Crystal record: GaC2N (P2221)

GaC2N was built from BC2N (P2221) by replacing B by Ga.

Quantum ESPRESSO relaxed the cell in PBEsol, with PseudoDojo 0.4.1 norm-conserving PBEsol pseudopotentials, cutoffs of 80 Ry for the orbitals and 320 Ry for the density, and Gaussian smearing of 0.1 eV. That geometry also served for the hybrid HSE06@PBE (GPAW). A copy was also relaxed with the machine-learned potential SevenNet-0.

Computing times, on virtual CPUs of a shared server
Method | k-points | One run
PBEsol (Quantum ESPRESSO) | 10×10×10 | 2.5 min on 8 CPUs
rSCAN (VASP) | 10×10×10 | not given
HSE06@PBE (GPAW) | 6×6×6 | not given
SevenNet-0 | n/a | under 1 s on 1 CPU
One run is the wall time to compute the 8-atom cell from scratch, at fixed geometry with those k-points, plus any analysis of its bands, orbitals and charges, which differs between methods.

A machine-learned potential finds that this structure, once disturbed, distorts and gains at least 404 meV per atom. The formation energy's elemental references include diamond-cubic C.

Property | Method and value
Band gap (eV) | PBEsol gives 0.63, HSE06@PBE gives 1.73
Formation energy (eV/atom) | PBEsol gives 0.630, SevenNet-0 gives 0.549
Volume per atom (Å³) | PBEsol gives 8.21, SevenNet-0 gives 8.27
Bulk modulus (GPa) | SevenNet-0 gives 266
Harmonic-mean electron mass (m_e) | PBEsol gives 0.568
Harmonic-mean hole mass (m_e) | PBEsol gives 0.40

In PBEsol the gap is direct; the valence edge is mainly C p and N p; the conduction edge is mainly C p, N s and Ga p.

At 0 K, SevenNet-0 finds no imaginary vibration in a supercell of 64 atoms. In PBEsol it is unstable against its elements.

The crystal is orthorhombic (P2221). Its primitive cell in POSCAR format:
GaC2N
1.0
4.4144 0 0
0 3.8241 0
0 0 3.8906
Ga C N
2 4 2
Direct
0 0.7477 0.25
0 0.2523 0.75
0.5 0.2543 0.25
0.5 0.7457 0.75
0.6943 0.5 0
0.3057 0.5 0.5
0.3143 0 0
0.6857 0 0.5

Ga has 2 C at 1.91 and 2 N at 1.95 Å.